Relaxed structures: MnCo2Sn3

Biaxial strain was applied to MnCo2Sn3 in the (100) plane. Positive strain is tensile. Indices refer to the conventional cell of the ordered crystal (Cmmm). On the hexagonal axes of the simpler crystal in which Mn and Co aren't told apart, (100) is of the type {11-20}. The atoms and the rest of the lattice relaxed, so that the only stress is the imposed one.

MnCo2Sn3 (Cmmm), spin-polarized, relaxed in HSE06 (doubtful):
{"group": "Cmmm", "cell": {"a": 5.393, "b": 9.466, "c": 4.606}, "sites": [["Co", "4e", 0.25, 0.25, 0], ["Mn", "2a", 0, 0, 0], ["Sn", "2b", 0, 0.5, 0], ["Sn", "4j", 0, 0.1681, 0.5]]}

MnCo2Sn3 (Cmmm), -1% biaxial strain in the (100) plane, spin-polarized, relaxed in r2SCAN:
{"group": "Cmmm", "cell": {"a": 5.553, "b": 8.76, "c": 4.319}, "sites": [["Co", "4e", 0.25, 0.25, 0], ["Mn", "2a", 0, 0, 0], ["Sn", "2b", 0, 0.5, 0], ["Sn", "4j", 0, 0.182, 0.5]]}

MnCo2Sn3 (Cmmm), -1% biaxial strain in the (100) plane, spin-polarized, relaxed in PBEsol:
{"group": "Cmmm", "cell": {"a": 5.413, "b": 8.746, "c": 4.273}, "sites": [["Co", "4e", 0.25, 0.25, 0], ["Mn", "2a", 0, 0, 0], ["Sn", "2b", 0, 0.5, 0], ["Sn", "4j", 0, 0.1762, 0.5]]}

MnCo2Sn3 (Cmmm), -1% biaxial strain in the (100) plane, spin-polarized, relaxed in HSE06 (doubtful):
{"group": "Cmmm", "cell": {"a": 5.427, "b": 9.369, "c": 4.559}, "sites": [["Co", "4e", 0.25, 0.25, 0], ["Mn", "2a", 0, 0, 0], ["Sn", "2b", 0, 0.5, 0], ["Sn", "4j", 0, 0.1696, 0.5]]}

MnCo2Sn3 (Cmmm), +1% biaxial strain in the (100) plane, spin-polarized, relaxed in r2SCAN (doubtful: the cells may be in different spin or electronic states, so their differences needn't come from the stated change):
{"group": "Cmmm", "cell": {"a": 5.5, "b": 8.937, "c": 4.406}, "sites": [["Co", "4e", 0.25, 0.25, 0], ["Mn", "2a", 0, 0, 0], ["Sn", "2b", 0, 0.5, 0], ["Sn", "4j", 0, 0.1783, 0.5]]}

MnCo2Sn3 (Cmmm), +1% biaxial strain in the (100) plane, spin-polarized, relaxed in PBEsol:
{"group": "Cmmm", "cell": {"a": 5.318, "b": 8.923, "c": 4.36}, "sites": [["Co", "4e", 0.25, 0.25, 0], ["Mn", "2a", 0, 0, 0], ["Sn", "2b", 0, 0.5, 0], ["Sn", "4j", 0, 0.1726, 0.5]]}

MnCo2Sn3 (Cmmm), +1% biaxial strain in the (100) plane, spin-polarized, relaxed in HSE06 (doubtful):
{"group": "Cmmm", "cell": {"a": 5.367, "b": 9.558, "c": 4.651}, "sites": [["Co", "4e", 0.25, 0.25, 0], ["Mn", "2a", 0, 0, 0], ["Sn", "2b", 0, 0.5, 0], ["Sn", "4j", 0, 0.167, 0.5]]}

MnCo2Sn3 (Cmmm), +2% biaxial strain in the (100) plane, spin-polarized, relaxed in r2SCAN (doubtful: the cells may be in different spin or electronic states, so their differences needn't come from the stated change):
{"group": "Cmmm", "cell": {"a": 5.455, "b": 9.025, "c": 4.449}, "sites": [["Co", "4e", 0.25, 0.25, 0], ["Mn", "2a", 0, 0, 0], ["Sn", "2b", 0, 0.5, 0], ["Sn", "4j", 0, 0.1763, 0.5]]}

MnCo2Sn3 (Cmmm), +2% biaxial strain in the (100) plane, spin-polarized, relaxed in PBEsol:
{"group": "Cmmm", "cell": {"a": 5.285, "b": 9.011, "c": 4.403}, "sites": [["Co", "4e", 0.25, 0.25, 0], ["Mn", "2a", 0, 0, 0], ["Sn", "2b", 0, 0.5, 0], ["Sn", "4j", 0, 0.1714, 0.5]]}

MnCo2Sn3 (Cmmm), +2% biaxial strain in the (100) plane, spin-polarized, relaxed in HSE06 (doubtful: it relaxed to a cell whose proportions differ from the given one's by over 8%):
{"group": "Cmmm", "cell": {"a": 5.344, "b": 9.652, "c": 4.697}, "sites": [["Co", "4e", 0.25, 0.25, 0], ["Mn", "2a", 0, 0, 0], ["Sn", "2b", 0, 0.5, 0], ["Sn", "4j", 0, 0.166, 0.5]]}

MnCo2Sn3 (Cmmm), +2% biaxial strain in the (100) plane, other dimensions held, spin-polarized, relaxed in r2SCAN (doubtful: the cells may be in different spin or electronic states, so their differences needn't come from the stated change):
{"group": "Cmmm", "cell": {"a": 5.513, "b": 9.025, "c": 4.449}, "sites": [["Co", "4e", 0.25, 0.25, 0], ["Mn", "2a", 0, 0, 0], ["Sn", "2b", 0, 0.5, 0], ["Sn", "4j", 0, 0.1774, 0.5]]}

MnCo2Sn3 (Cmmm), +2% biaxial strain in the (100) plane, other dimensions held, spin-polarized, relaxed in PBEsol:
{"group": "Cmmm", "cell": {"a": 5.359, "b": 9.011, "c": 4.403}, "sites": [["Co", "4e", 0.25, 0.25, 0], ["Mn", "2a", 0, 0, 0], ["Sn", "2b", 0, 0.5, 0], ["Sn", "4j", 0, 0.173, 0.5]]}

MnCo2Sn3 (Cmmm), +2% biaxial strain in the (100) plane, other dimensions held, spin-polarized, relaxed in HSE06 (doubtful: it relaxed to a cell whose proportions differ from the given one's by over 8%):
{"group": "Cmmm", "cell": {"a": 5.393, "b": 9.652, "c": 4.697}, "sites": [["Co", "4e", 0.25, 0.25, 0], ["Mn", "2a", 0, 0, 0], ["Sn", "2b", 0, 0.5, 0], ["Sn", "4j", 0, 0.1666, 0.5]]}
